Computed properties of VPd2Ni2 (C2/m)

VPd2Ni2 was derived from WPt2Ni2 (C2/m) by replacing W by V, then replacing Pt by Pd.

We optimised the atoms and lattice with plane-wave r2SCAN, keeping the symmetry. For comparison we relaxed it with the hybrid HSE06, PBEsol and the machine-learned potential PET-OMat-S.

Computing times, on virtual CPUs of a shared AMD EPYC server
Method | k-points | One run
r2SCAN | 12×12×9 | 2.3 min on 1 CPU
PBEsol | 12×12×9 | 69 s on 1 CPU
HSE06 | 10×10×7 | 56 s on 6 CPUs
PET-OMat-S | n/a | under 1 s on 1 CPU
One run is the wall time to compute the 5-atom cell from scratch, at fixed geometry with those k-points, plus any analysis of its bands, orbitals and charges, which differs between methods.

The properties listed below are for a state with no moment on Ni. HSE06 tends to make a metal's bands too wide and its moments too large, so a GGA is often nearer to measurement. The density of states is a broadened average over interpolated bands, and can be 20% or more from the value at the Fermi level itself.

The crystal is monoclinic (C2/m). Its primitive cell in extended XYZ format, in Å:
5
Lattice="4.1469 -1.7909 -0.0182 4.1469 1.7909 -0.0182 -4.1415 0 4.2889" pbc="T T T"
Ni 2.496 0 0.766
Ni 1.657 0 3.487
V 0 0 0
Pd -0.847 0 2.622
Pd 4.999 0 1.631

At 0 K, r2SCAN finds no imaginary vibration at the zone centre.

Formation energy (eV/atom): r2SCAN gives −0.120, HSE06 gives −0.100, PBEsol gives −0.165, PET-OMat-S gives −0.164
Volume per atom (Å³): r2SCAN gives 12.69, HSE06 gives 12.67, PBEsol gives 12.49, PET-OMat-S gives 13.02
Bulk modulus (GPa): HSE06 gives 196, PBEsol gives 223, PET-OMat-S gives 182
Density of states at E_F (states/eV per atom): r2SCAN gives 1.12, HSE06 gives 0.58, PBEsol gives 1.23
Shear modulus (GPa): HSE06 gives 50, PBEsol gives 78, PET-OMat-S gives 64
Debye temperature from elasticity (K): HSE06 gives 321, PBEsol gives 401, PET-OMat-S gives 365
Highest phonon at Γ (cm⁻¹): r2SCAN gives 244, HSE06 gives 248, PBEsol gives 247, PET-OMat-S gives 235

It has no band gap in r2SCAN, and the states at the Fermi level are mainly Ni d and V d. It has none in HSE06 either.